Relaxed structures: Pb5Se2Te3

In Pb5Se2Te3, one Pb atom in 15 (next to 6 Se) was replaced by Li, Na or In. All runs used one cell of 30 atoms, in which the atoms and the lattice relaxed.

Pb5Se2Te3 (C2/m), relaxed in r2SCAN:
{"group": "C2/m", "cell": {"a": 7.828, "b": 4.518, "c": 18.63, "beta": 98.08}, "sites": [["Pb", "2d", 0, 0.5, 0.5], ["Pb", "4i", 0.105, 0, 0.315], ["Pb", "4i", 0.2017, 0.5, 0.1049], ["Se", "4i", 0.1977, 0, 0.5929], ["Te", "2a", 0, 0, 0], ["Te", "4i", 0.0969, 0.5, 0.7904]]}

Pb5Se2Te3 (C2/m), relaxed in PBEsol:
{"group": "C2/m", "cell": {"a": 7.725, "b": 4.459, "c": 18.381, "beta": 98.1}, "sites": [["Pb", "2d", 0, 0.5, 0.5], ["Pb", "4i", 0.1051, 0, 0.3155], ["Pb", "4i", 0.2017, 0.5, 0.105], ["Se", "4i", 0.1977, 0, 0.5929], ["Te", "2a", 0, 0, 0], ["Te", "4i", 0.0969, 0.5, 0.7902]]}

Li substituting for Pb (next to 6 Se) in Pb5Se2Te3 (C2/m), 1 in 15, relaxed in r2SCAN:
{"group": "C2/m", "cell": {"a": 7.771, "b": 13.434, "c": 18.544, "beta": 98.06}, "sites": [["Li", "2c", 0, 0, 0.5], ["Pb", "4h", 0, 0.3328, 0.5], ["Pb", "4i", 0.1051, 0.5, 0.3203], ["Pb", "4i", 0.201, 0, 0.1063], ["Pb", "8j", 0.1067, 0.167, 0.32], ["Pb", "8j", 0.2024, 0.3337, 0.1067], ["Se", "4i", 0.2025, 0.5, 0.5896], ["Se", "8j", 0.1943, 0.1639, 0.5903], ["Te", "2b", 0, 0.5, 0], ["Te", "4g", 0, 0.1667, 0], ["Te", "4i", 0.0969, 0, 0.7893], ["Te", "8j", 0.0963, 0.3336, 0.7892]]}

Li substituting for Pb (next to 6 Se) in Pb5Se2Te3 (C2/m), 1 in 15, relaxed in PBEsol:
{"group": "C2/m", "cell": {"a": 7.67, "b": 13.255, "c": 18.29, "beta": 98.1}, "sites": [["Li", "2c", 0, 0, 0.5], ["Pb", "4h", 0, 0.3328, 0.5], ["Pb", "4i", 0.1042, 0.5, 0.3206], ["Pb", "4i", 0.2007, 0, 0.1063], ["Pb", "8j", 0.1074, 0.1677, 0.3204], ["Pb", "8j", 0.2027, 0.3339, 0.1069], ["Se", "4i", 0.2038, 0.5, 0.5888], ["Se", "8j", 0.1931, 0.1629, 0.5895], ["Te", "2b", 0, 0.5, 0], ["Te", "4g", 0, 0.1668, 0], ["Te", "4i", 0.0965, 0, 0.7885], ["Te", "8j", 0.0962, 0.3336, 0.7886]]}

Na substituting for Pb (next to 6 Se) in Pb5Se2Te3 (C2/m), 1 in 15, relaxed in r2SCAN:
{"group": "C2/m", "cell": {"a": 7.791, "b": 13.471, "c": 18.601, "beta": 98.07}, "sites": [["Na", "2c", 0, 0, 0.5], ["Pb", "4h", 0, 0.3329, 0.5], ["Pb", "4i", 0.1044, 0.5, 0.3186], ["Pb", "4i", 0.2005, 0, 0.1058], ["Pb", "8j", 0.1064, 0.1672, 0.3183], ["Pb", "8j", 0.2024, 0.3338, 0.1061], ["Se", "4i", 0.1949, 0.5, 0.5922], ["Se", "8j", 0.1991, 0.1679, 0.5929], ["Te", "2b", 0, 0.5, 0], ["Te", "4g", 0, 0.1664, 0], ["Te", "4i", 0.0977, 0, 0.7915], ["Te", "8j", 0.0965, 0.3335, 0.79]]}

Na substituting for Pb (next to 6 Se) in Pb5Se2Te3 (C2/m), 1 in 15, relaxed in PBEsol:
{"group": "C2/m", "cell": {"a": 7.693, "b": 13.3, "c": 18.358, "beta": 98.11}, "sites": [["Na", "2c", 0, 0, 0.5], ["Pb", "4h", 0, 0.3326, 0.5], ["Pb", "4i", 0.1053, 0.5, 0.3184], ["Pb", "4i", 0.2012, 0, 0.1059], ["Pb", "8j", 0.106, 0.1667, 0.3182], ["Pb", "8j", 0.202, 0.3335, 0.106], ["Se", "4i", 0.195, 0.5, 0.592], ["Se", "8j", 0.1989, 0.1678, 0.5927], ["Te", "2b", 0, 0.5, 0], ["Te", "4g", 0, 0.1666, 0], ["Te", "4i", 0.0974, 0, 0.791], ["Te", "8j", 0.0964, 0.3336, 0.7897]]}

In substituting for Pb (next to 6 Se) in Pb5Se2Te3 (C2/m), 1 in 15, relaxed in r2SCAN:
{"group": "C2/m", "cell": {"a": 7.804, "b": 13.528, "c": 18.542, "beta": 98.1}, "sites": [["In", "2c", 0, 0, 0.5], ["Pb", "4h", 0, 0.3332, 0.5], ["Pb", "4i", 0.1027, 0.5, 0.3173], ["Pb", "4i", 0.2008, 0, 0.1054], ["Pb", "8j", 0.1059, 0.1675, 0.3171], ["Pb", "8j", 0.202, 0.3336, 0.1057], ["Se", "4i", 0.2044, 0.5, 0.5905], ["Se", "8j", 0.1931, 0.1626, 0.5906], ["Te", "2b", 0, 0.5, 0], ["Te", "4g", 0, 0.1669, 0], ["Te", "4i", 0.0961, 0, 0.7884], ["Te", "8j", 0.0966, 0.3335, 0.7894]]}

In substituting for Pb (next to 6 Se) in Pb5Se2Te3 (C2/m), 1 in 15, relaxed in PBEsol:
{"group": "C2/m", "cell": {"a": 7.701, "b": 13.35, "c": 18.295, "beta": 98.11}, "sites": [["In", "2c", 0, 0, 0.5], ["Pb", "4h", 0, 0.3333, 0.5], ["Pb", "4i", 0.102, 0.5, 0.3177], ["Pb", "4i", 0.2002, 0, 0.1054], ["Pb", "8j", 0.1067, 0.1681, 0.3176], ["Pb", "8j", 0.2024, 0.3339, 0.1059], ["Se", "4i", 0.2043, 0.5, 0.5906], ["Se", "8j", 0.1932, 0.1627, 0.5906], ["Te", "2b", 0, 0.5, 0], ["Te", "4g", 0, 0.1671, 0], ["Te", "4i", 0.0958, 0, 0.7882], ["Te", "8j", 0.0966, 0.3335, 0.7893]]}
